Relaxed structures: Sc3GaN4

Films of Sc3GaN4 with (010) faces were cut to different thicknesses. Each has the bulk's composition, and bare surfaces. Indices refer to the conventional cell of the ordered crystal (C2/m). On the cubic axes of the simpler crystal in which Sc and Ga aren't told apart, (010) is of the type {110}. The in-plane lattice was held at the bulk's, and all atoms relaxed.

Sc3GaN4 (C2/m), relaxed in HSE06:
{"group": "C2/m", "cell": {"a": 10.327, "b": 3.129, "c": 5.442, "beta": 99.2}, "sites": [["Ga", "2a", 0, 0, 0], ["N", "4i", 0.121, 0.5, 0.8807], ["N", "4i", 0.126, 0, 0.3765], ["Sc", "2d", 0, 0.5, 0.5], ["Sc", "4i", 0.2495, 0.5, 0.2477]]}

The (010) surface of Sc3GaN4 (C2/m), 4.7 Å film, relaxed in HSE06:
24
Lattice="5.4423 -0.0095 0 -1.633 10.1973 0 0 0 16.1208" pbc="T T F"
Sc 0.681 2.41 6.524
N 3.11 4.03 6.529
N 0.699 6.157 6.529
Sc 3.128 7.778 6.524
Sc 2.721 -0.005 6.629
N 4.535 1.175 6.576
Ga -0.816 5.099 6.597
N -0.725 9.012 6.576
Ga 0 0 8.06
N 1.859 1.3 8.06
Sc 3.624 2.653 8.06
N 0.22 3.583 8.06
Sc 1.905 5.094 8.06
N 3.59 6.605 8.06
Sc 0.186 7.535 8.06
N 1.951 8.888 8.06
Sc 2.721 -0.005 9.492
N 4.535 1.175 9.545
Ga -0.816 5.099 9.524
N -0.725 9.012 9.545
Sc 0.681 2.41 9.597
N 3.11 4.03 9.592
N 0.699 6.157 9.592
Sc 3.128 7.778 9.597

The (010) surface of Sc3GaN4 (C2/m), 4.7 Å film, relaxed in PBEsol:
24
Lattice="5.4274 0.0004 0 -1.6101 10.1632 0 0 0 16.1208" pbc="T T F"
Sc 0.702 2.41 6.522
N 3.102 4.022 6.53
N 0.716 6.142 6.53
Sc 3.115 7.754 6.522
Sc 2.714 0 6.625
N 4.528 1.187 6.581
Ga -0.805 5.082 6.594
N -0.71 8.976 6.581
Ga 0 0 8.06
N 1.869 1.306 8.06
Sc 3.625 2.641 8.06
N 0.232 3.575 8.06
Sc 1.909 5.082 8.06
N 3.585 6.588 8.06
Sc 0.192 7.523 8.06
N 1.949 8.858 8.06
Sc 2.714 0 9.496
N 4.528 1.187 9.54
Ga -0.805 5.082 9.527
N -0.71 8.976 9.54
Sc 0.702 2.41 9.599
N 3.102 4.022 9.59
N 0.716 6.142 9.59
Sc 3.115 7.754 9.599

The (010) surface of Sc3GaN4 (C2/m), 4.7 Å film, relaxed in r2SCAN:
24
Lattice="5.4567 -0.0044 0 -1.6276 10.2188 0 0 0 16.1208" pbc="T T F"
Sc 0.689 2.422 6.514
N 3.126 4.046 6.527
N 0.703 6.169 6.527
Sc 3.14 7.793 6.514
Sc 2.728 -0.002 6.622
N 4.552 1.184 6.582
Ga -0.814 5.109 6.586
N -0.723 9.031 6.582
Ga 0 0 8.06
N 1.871 1.307 8.06
Sc 3.638 2.657 8.06
N 0.228 3.596 8.06
Sc 1.915 5.107 8.06
N 3.601 6.619 8.06
Sc 0.191 7.558 8.06
N 1.958 8.907 8.06
Sc 2.728 -0.002 9.498
N 4.552 1.184 9.539
Ga -0.814 5.109 9.535
N -0.723 9.031 9.539
Sc 0.689 2.422 9.606
N 3.126 4.046 9.594
N 0.703 6.169 9.594
Sc 3.14 7.793 9.606

The (010) surface of Sc3GaN4 (C2/m), 6.2 Å film, relaxed in HSE06:
32
Lattice="5.4423 -0.0095 0 -1.633 10.1973 0 0 0 17.6812" pbc="T T F"
N 4.547 1.347 6.347
N -0.738 8.841 6.347
Sc 2.721 -0.005 6.44
Sc 1.056 2.709 6.525
Sc 2.753 7.478 6.525
N 2.91 3.938 6.685
N 0.899 6.25 6.685
Ga -0.816 5.099 7.026
Ga 0 0 7.246
N 1.857 1.265 7.767
N 1.952 8.922 7.767
Sc 3.767 2.513 7.909
Sc 0.043 7.675 7.909
N 0.168 3.723 8.004
N 3.641 6.465 8.004
Sc 1.905 5.094 8.117
Sc 2.721 -0.005 9.564
N 4.458 1.366 9.677
N -0.648 8.822 9.677
Sc 0.859 2.577 9.773
Sc 2.95 7.611 9.773
N 2.768 3.824 9.915
N 1.041 6.364 9.915
Ga -0.816 5.099 10.436
Ga 0 0 10.656
N 1.716 1.152 10.997
N 2.093 9.036 10.997
Sc 3.57 2.38 11.156
Sc 1.905 5.094 11.242
Sc 0.24 7.808 11.156
N 0.079 3.742 11.334
N 3.731 6.446 11.334

The (010) surface of Sc3GaN4 (C2/m), 6.2 Å film, relaxed in PBEsol:
32
Lattice="5.4274 0.0004 0 -1.6101 10.1632 0 0 0 17.6812" pbc="T T F"
N 4.535 1.352 6.375
N -0.717 8.811 6.375
Sc 2.714 0 6.468
Sc 1.048 2.689 6.529
Sc 2.769 7.475 6.529
N 2.891 3.916 6.672
N 0.926 6.248 6.672
Ga -0.805 5.082 7.004
Ga 0 0 7.304
N 1.862 1.274 7.803
N 1.955 8.889 7.803
Sc 3.751 2.518 7.928
Sc 0.066 7.645 7.928
N 0.171 3.716 8.007
N 3.646 6.448 8.007
Sc 1.909 5.082 8.109
Sc 2.714 0 9.573
N 4.451 1.366 9.674
N -0.634 8.797 9.674
Sc 0.871 2.564 9.753
Sc 2.946 7.6 9.753
N 2.76 3.808 9.878
N 1.057 6.356 9.878
Ga -0.805 5.082 10.377
Ga 0 0 10.677
N 1.731 1.166 11.009
N 2.086 8.997 11.009
Sc 3.574 2.393 11.152
Sc 1.909 5.082 11.214
Sc 0.243 7.77 11.152
N 0.088 3.73 11.306
N 3.73 6.434 11.306

The (010) surface of Sc3GaN4 (C2/m), 6.2 Å film, relaxed in r2SCAN:
32
Lattice="5.4567 -0.0044 0 -1.6276 10.2188 0 0 0 17.6812" pbc="T T F"
N 4.562 1.359 6.34
N -0.733 8.855 6.34
Sc 2.728 -0.002 6.431
Sc 1.061 2.721 6.515
Sc 2.768 7.494 6.515
N 2.922 3.952 6.683
N 0.907 6.263 6.683
Ga -0.814 5.109 7.023
Ga 0 0 7.223
N 1.87 1.274 7.765
N 1.959 8.94 7.765
Sc 3.78 2.521 7.908
Sc 0.05 7.693 7.908
N 0.173 3.732 8.002
N 3.656 6.482 8.002
Sc 1.915 5.107 8.122
Sc 2.728 -0.002 9.559
N 4.47 1.373 9.679
N -0.641 8.842 9.679
Sc 0.863 2.584 9.773
Sc 2.966 7.631 9.773
N 2.773 3.831 9.916
N 1.056 6.383 9.916
Ga -0.814 5.109 10.458
Ga 0 0 10.658
N 1.72 1.153 10.998
N 2.109 9.061 10.998
Sc 3.582 2.384 11.166
Sc 0.247 7.83 11.166
N 0.081 3.746 11.341
Sc 1.915 5.107 11.25
N 3.748 6.469 11.341

The (010) surface of Sc3GaN4 (C2/m), 7.8 Å film, relaxed in HSE06:
40
Lattice="5.4423 -0.0095 0 -1.633 10.1973 0 0 0 19.2416" pbc="T T F"
Sc 0.766 2.472 6.546
N 3.065 3.977 6.53
N 0.745 6.21 6.53
Sc 3.043 7.716 6.546
Sc 2.721 -0.005 6.612
N 4.597 1.217 6.588
N -0.788 8.97 6.588
Ga -0.816 5.099 6.723
Sc 1.905 5.094 7.919
Ga 0 0 7.989
N 1.89 1.307 7.961
Sc 3.674 2.601 7.982
N 0.15 3.723 8.033
N 3.659 6.465 8.033
Sc 0.135 7.587 7.982
N 1.919 8.881 7.961
Sc 2.721 -0.005 9.621
N 4.618 1.18 9.621
Sc 0.915 2.521 9.621
N 2.914 3.893 9.621
Ga -0.816 5.099 9.621
N 0.896 6.294 9.621
Sc 2.894 7.667 9.621
N -0.809 9.007 9.621
N 0.15 3.723 11.208
N 3.659 6.465 11.208
Ga 0 0 11.253
N 1.89 1.307 11.281
Sc 3.674 2.601 11.259
Sc 1.905 5.094 11.323
Sc 0.135 7.587 11.259
N 1.919 8.881 11.281
Ga -0.816 5.099 12.519
Sc 2.721 -0.005 12.63
N 4.597 1.217 12.654
Sc 0.766 2.472 12.696
N 3.065 3.977 12.711
N 0.745 6.21 12.711
Sc 3.043 7.716 12.696
N -0.788 8.97 12.654

The (010) surface of Sc3GaN4 (C2/m), 7.8 Å film, relaxed in PBEsol:
40
Lattice="5.4274 0.0004 0 -1.6101 10.1632 0 0 0 19.2416" pbc="T T F"
Sc 0.778 2.474 6.549
N 3.063 3.967 6.538
N 0.754 6.196 6.538
Sc 3.039 7.689 6.549
Sc 2.714 0 6.61
N 4.588 1.227 6.592
N -0.771 8.936 6.592
Ga -0.805 5.082 6.715
Sc 1.909 5.082 7.932
Ga 0 0 7.992
N 1.899 1.308 7.968
Sc 3.673 2.591 7.995
N 0.16 3.713 8.041
N 3.657 6.451 8.041
Sc 0.144 7.573 7.995
N 1.919 8.855 7.968
Sc 2.714 0 9.621
N 4.609 1.195 9.621
Sc 0.932 2.522 9.621
N 2.891 3.876 9.621
Ga -0.805 5.082 9.621
N 0.926 6.287 9.621
Sc 2.885 7.641 9.621
N -0.792 8.969 9.621
Ga 0 0 11.25
Sc 3.673 2.591 11.246
N 0.16 3.713 11.201
N 3.657 6.451 11.201
Sc 0.144 7.573 11.246
N 1.899 1.308 11.273
Sc 1.909 5.082 11.31
N 1.919 8.855 11.273
Ga -0.805 5.082 12.527
Sc 2.714 0 12.632
N 4.588 1.227 12.649
N -0.771 8.936 12.649
Sc 0.778 2.474 12.692
N 3.063 3.967 12.704
N 0.754 6.196 12.704
Sc 3.039 7.689 12.692

The (010) surface of Sc3GaN4 (C2/m), 7.8 Å film, relaxed in r2SCAN:
40
Lattice="5.4567 -0.0044 0 -1.6276 10.2188 0 0 0 19.2416" pbc="T T F"
Sc 0.766 2.483 6.535
N 3.083 3.992 6.525
N 0.746 6.223 6.525
Sc 3.063 7.731 6.535
Sc 2.728 -0.002 6.601
N 4.612 1.223 6.589
N -0.783 8.992 6.589
Ga -0.814 5.109 6.713
Sc 1.915 5.107 7.917
Ga 0 0 7.988
N 1.899 1.313 7.958
Sc 3.685 2.607 7.982
N 0.152 3.737 8.033
N 3.677 6.478 8.033
Sc 0.145 7.607 7.982
N 1.93 8.901 7.958
Sc 2.728 -0.002 9.621
N 4.635 1.187 9.621
Sc 0.923 2.532 9.621
N 2.917 3.902 9.621
Ga -0.814 5.109 9.621
N 0.912 6.313 9.621
Sc 2.906 7.683 9.621
N -0.806 9.027 9.621
N 0.152 3.737 11.209
N 3.677 6.478 11.209
Ga 0 0 11.254
N 1.899 1.313 11.284
Sc 3.685 2.607 11.26
Sc 1.915 5.107 11.324
Sc 0.145 7.607 11.26
N 1.93 8.901 11.284
Ga -0.814 5.109 12.529
Sc 2.728 -0.002 12.64
N 4.612 1.223 12.652
Sc 0.766 2.483 12.707
N 3.083 3.992 12.716
N 0.746 6.223 12.716
Sc 3.063 7.731 12.707
N -0.783 8.992 12.652
